Crystal record: B3AlP3Sb (Amm2)

B3AlP3Sb was derived from Ga3AlP3Sb (Amm2; itself made from GaP by substitution) by replacing Ga by B.

Method
We optimised the atoms and lattice with plane-wave PBE in VASP, keeping the symmetry. For comparison we relaxed it with the machine-learned potential PET-MAD-S 1.6.

Computing times, on virtual CPUs of a shared server
Method | k-points | One run
PBE (VASP) | 10×6×6 | 89 s on 1 CPU
PET-MAD-S 1.6 | n/a | under 1 s on 1 CPU
One run is the wall time to compute the 8-atom cell from scratch, at fixed geometry with those k-points, plus any analysis of its bands, orbitals and charges, which differs between methods.

The density of states is a broadened average over interpolated bands, and can be 20% or more from the value at the Fermi level itself. The formation energy's elemental references include orthorhombic P. The hardness isn't simulated, but is estimated as 0.151 times the shear modulus, by Teter's empirical rule. In tests on known covalent crystals, that was typically within 20% of the measured hardness, and at times 50% off. It leaves out the hardening of real samples by alloying, dopants and other defects.

Structure
The crystal is orthorhombic (Amm2). Its primitive cell in fractional coordinates:
a, b, c = 3.277, 6.241, 6.241 Å; α, β, γ = 72.89°, 90°, 90°
Al 0.5 0.0459 0.0459
P 0.5 0.8499 0.4081
P 0 0.3669 0.3669
P 0.5 0.4081 0.8499
B 0 0.4792 0.0021
B 0.5 0.4952 0.4952
B 0 0.0021 0.4792
Sb 0 0.8528 0.8528

Properties
Formation energy (eV/atom): PBE gives 0.156, PET-MAD-S 1.6 gives 0.073
Volume per atom (Å³): PBE gives 15.25, PET-MAD-S 1.6 gives 15.17
Bulk modulus (GPa): PBE gives 97, PET-MAD-S 1.6 gives 118
Vickers hardness estimate (GPa): PBE gives 8.8, PET-MAD-S 1.6 gives 11.7
Density of states at E_F (states/eV per atom): PBE gives 0.17
Shear modulus (GPa): PBE gives 58, PET-MAD-S 1.6 gives 78
Debye temperature from elasticity (K): PBE gives 528, PET-MAD-S 1.6 gives 606

It has no band gap in PBE.

Stability
At 0 K, PBE finds no imaginary vibration at the zone centre. In PBE it is unstable against its elements.